Crystal record: SrMn6B4 (P-3m1)

The starting structure is that of BaPt6B4 (P-3m1), with Pt replaced by Mn, and Ba replaced by Sr.

VASP relaxed the atoms and the lattice in PBE, with PBE PAW potentials (B, Mn_pv, Sr_sv), a 520 eV cutoff, Gaussian smearing of 0.1 eV and 5×5×5 k-points along the computed cell's own vectors. The spins are collinear and spin–orbit coupling is left out, so no moment has an orbital part. An atom's moment is the part within a sphere round it, so the atoms' moments needn't add up to the cell's. In a test, such moments on V to Ni lay typically 0.2 to 0.4 μB from measured ordered moments. In a test, a search of spin orders like the one below ended with antiparallel spins for three in four known antiferromagnets, and with parallel ones for seven in eight ferromagnets.

Computing times, on virtual CPUs of a shared server
Method | k-points | Work | Runs | Total CPU time
PBE (VASP) | 5×5×5 | 1 cell of 11 atoms, relaxed | 7 | 2 h
A total includes any relaxation, mostly from another method's geometry, and further runs for band edges, spin states, other properties or references, whose cells and meshes can differ.

A machine-learned potential finds that the relaxed structure, once disturbed, distorts and gains about 110 meV per atom or more. The PBE formation energy is against the pure elements, each relaxed by the same method, and has no fitted corrections. In a test on known compounds, such values lay typically 0.05 eV per atom from measured enthalpies, and over 0.18 in one case of ten.

Net spin moment of the 11-atom cell: PBE gives 11.72 μB
Formation energy: PBE gives 0.098 eV/atom
Volume: PBE gives 13.26 Å³ per atom

In PBE the state given has parallel spins, and no gap or one of under 0.1 eV. Its spins started with sizes of 4 μB on Mn. The crystal was first relaxed from a start with parallel spins, and two other patterns of signs were then tried at that geometry. The first state is the one given. The nearest other had antiparallel spins that cancel, and lay 16 meV per atom of Mn above it. An order that wasn't tried may lie lower. The relaxation kept the symmetry of the atoms and their starting spins. Any distortions of under 0.02 Å were then averaged out.

As the formation energy is positive, the crystal is unstable against its elements in this method.

The crystal is trigonal, P-3m1 (No. 164), with a = 5.757 Å, c = 5.080 Å. These and the sites are of the conventional cell, and the computed one has 11 atoms.

Element | Site | Position | Spin moment in PBE (μB)
B | 2d | 2/3, 1/3, 0.4336 | −0.10
B | 2d | 2/3, 1/3, 0.0703 | −0.10
Mn | 6i | 0.0513, 0.5257, 0.2453 | 1.93
Sr | 1b | 0, 0, 1/2 | 0.02